Trigonal Bi4Sb2Te5Se from first principles

The starting structure is that of BiTe (P-3m1), with 1/3 of the Bi replaced by Sb and 1/6 of the Te replaced by Se in one ordered arrangement.

Structure relaxed by PBE+D3(BJ) in the program VASP. Also run on that structure: the hybrid HSE06+D3(BJ) (VASP) and PBEsol+D3(BJ) (GPAW). Relaxed separately: the machine-learned potential SevenNet-0+D3(BJ).

Computing times, on virtual CPUs of a shared server
Method | k-points | One run
PBE+D3(BJ) (VASP) | 6×6×1 | not given
PBEsol+D3(BJ) (GPAW) | 6×6×1 | 4.6 min on 2 CPUs
HSE06+D3(BJ) (VASP) | 4×4×1 | not given
SevenNet-0+D3(BJ) | n/a | under 1 s on 1 CPU
One run is the wall time to compute the 12-atom cell from scratch, at fixed geometry with those k-points, plus any analysis of its bands, orbitals and charges, which differs between methods.

The HSE06+D3(BJ) k-mesh misses a band edge, which was reached by a step of 0.46 eV along the PBE+D3(BJ) bands. Spin-orbit coupling is left out of the properties listed below, though the crystal holds Bi and Te.

The crystal is trigonal, P3m1 (No. 156), with a = 4.347 Å, c = 23.491 Å. Its sites are Se 1a (0, 0, 0.2106); Sb 1a (0, 0, 0.7067), 1a (0, 0, 0.4617); Te 1c (2/3, 1/3, 0.0594), 1a (0, 0, 0.9500), 1b (1/3, 2/3, 0.6349), 1b (1/3, 2/3, 0.3619), 1c (2/3, 1/3, 0.7875); Bi 1c (2/3, 1/3, 0.2871), 1b (1/3, 2/3, 0.8753), 1b (1/3, 2/3, 0.1341), 1c (2/3, 1/3, 0.5308).

Property | Method and value
Band gap (eV) | HSE06+D3(BJ) gives 0.06, PBEsol+D3(BJ) gives 0.02
Formation energy (eV/atom) | PBE+D3(BJ) gives −0.203, SevenNet-0+D3(BJ) gives −0.219
Volume per atom (Å³) | PBE+D3(BJ) gives 32.04, SevenNet-0+D3(BJ) gives 32.28
Bulk modulus (GPa) | SevenNet-0+D3(BJ) gives 41

At 0 K, SevenNet-0+D3(BJ) finds no imaginary vibration in a supercell of 48 atoms.